Relaxed structures: Ti2Ga6C

In Ti2Ga6C, every Ti atom was replaced by Zr or Hf. Each began in the structure of Ti2Ga6C, and the atoms and the lattice relaxed within its symmetry.

Zr2Ga6C (Fm-3m), held on the lattice of Ti2Ga6C, relaxed in PBEsol (doubtful):
{"group": "Fm-3m", "cell": {"a": 8.134}, "sites": [["C", "4b", 0, 0, 0.5], ["Ga", "24e", 0, 0, 0.2396], ["Zr", "8c", 0.25, 0.25, 0.25]]}
